Computed properties of SnSbO2Cl (Cmcm)

SnSbO2Cl was derived from PbSbO2Cl (Cmcm) by replacing Pb by Sn.

Structure relaxed by PBEsol in the program VASP. Also run on that structure: the hybrid HSE06 (VASP) and r2SCAN (VASP). Relaxed separately: the machine-learned potential MACE-MPA-0.

Computing times, on virtual CPUs of a shared Intel Xeon server
Method | k-points | One run
PBEsol (VASP) | 6×6×5 | 2.7 min on 1 CPU
r2SCAN (VASP) | 6×6×5 | 7.7 min on 1 CPU
HSE06 (VASP) | 3×3×3 | 3.2 min on 8 CPUs
MACE-MPA-0 | n/a | under 1 s on 1 CPU
One run is the wall time to compute the 10-atom cell from scratch, at fixed geometry with those k-points, plus any analysis of its bands, orbitals and charges, which differs between methods.

A machine-learned potential finds that this structure, once disturbed, distorts and gains at least 25 meV per atom. Spin-orbit coupling is left out of the properties listed below, though the crystal holds Sb.

{"space_group": "Cmcm (No. 63)", "abc_angstrom": [5.469, 11.854, 5.403], "angles": [90, 90, 90], "sites": [["O", "8e", 0.2352, 0, 0], ["Cl", "4c", 0, 0.744, 0.25], ["Sb", "4c", 0, 0.0882, 0.25], ["Sn", "4c", 0, 0.388, 0.25]]}

Sn has 4 Cl at 3.12 to 3.22 and 4 O at 2.38 Å; Sb has 4 Cl at 3.30 to 3.35 and 4 O at 2.14 Å.

Property | Method and value
Band gap (eV) | PBEsol gives 1.38, HSE06 gives 2.35, r2SCAN gives 1.84
Formation energy (eV/atom) | PBEsol gives −1.333, MACE-MPA-0 gives −1.388
Volume per atom (Å³) | PBEsol gives 17.51, MACE-MPA-0 gives 18.49
Mean static permittivity | PBEsol gives 44.4
Bulk modulus (GPa) | PBEsol gives 61, MACE-MPA-0 gives 52
Harmonic-mean electron mass (m_e) | PBEsol gives 0.302, r2SCAN gives 0.318
Harmonic-mean hole mass (m_e) | PBEsol gives 0.83
Long-wavelength refractive index | PBEsol gives 2.59
Shear modulus (GPa) | PBEsol gives 29, MACE-MPA-0 gives 18

In PBEsol the gap is indirect; the valence edge is mainly Cl p, Sn s and O p; the conduction edge is mainly Sn p, Sb p and O s.

At 0 K, PBEsol finds no imaginary vibration at the zone centre.